Crystal record: In4AlGaAs6 (Cm)

This crystal was modelled from In2GaAs3 (Imm2; itself made from InAs by substitution) by replacing 50% of the Ga by Al in an ordered pattern.

The geometry is from PBEsol (GPAW, 550 eV cutoff) under symmetry constraints. Single-point runs followed with the hybrid B3LYP (VASP) and r2SCAN (VASP). Values from the machine-learned potential SevenNet-l3i5 follow a separate relaxation.

Computing times, on virtual CPUs of a shared server
Method | k-points | One run
PBEsol (GPAW) | 4×4×4 | 3.4 min on 2 CPUs
r2SCAN (VASP) | 4×4×4 | not given
B3LYP (VASP) | 2×2×2 | not given
SevenNet-l3i5 | n/a | under 1 s on 1 CPU
One run is the wall time to compute the 12-atom cell from scratch, at fixed geometry with those k-points, plus any analysis of its bands, orbitals and charges, which differs between methods.

data_In4AlGaAs6
_symmetry_space_group_name_H-M 'Cm'
_symmetry_Int_Tables_number 8
_cell_length_a 7.282
_cell_length_b 12.598
_cell_length_c 7.282
_cell_angle_alpha 90
_cell_angle_beta 109.57
_cell_angle_gamma 90
loop_
_atom_site_label
_atom_site_fract_x
_atom_site_fract_y
_atom_site_fract_z
Al1 0.3751 0 0.1249
Ga1 0.8755 0 0.6245
As1 0.0121 0 0.9885
As2 0.5115 0 0.4879
As3 0.4936 0.1596 0.0065
As4 0.4941 0.3399 0.5058
In1 0.3748 0.3358 0.1245
In2 0.3754 0.1642 0.6253

Al has 4 As at 2.46 to 2.49 Å; In has 4 As at 2.62 to 2.63 Å; Ga has 4 As at 2.46 to 2.50 Å.

Property | Method and value
Band gap (eV) | PBEsol gives 0.05, B3LYP gives 1.21, r2SCAN gives 0.56
Formation energy (eV/atom) | PBEsol gives −0.252, SevenNet-l3i5 gives −0.298
Volume per atom (Å³) | PBEsol gives 26.23, SevenNet-l3i5 gives 27.60
Bulk modulus (GPa) | SevenNet-l3i5 gives 54

The PBEsol gap is so narrow that the bands may be crossed or inverted. The tight-binding model GFN1-xTB has no result, as it failed a test of convergence.

At 0 K, SevenNet-l3i5 finds no imaginary vibration at the zone centre.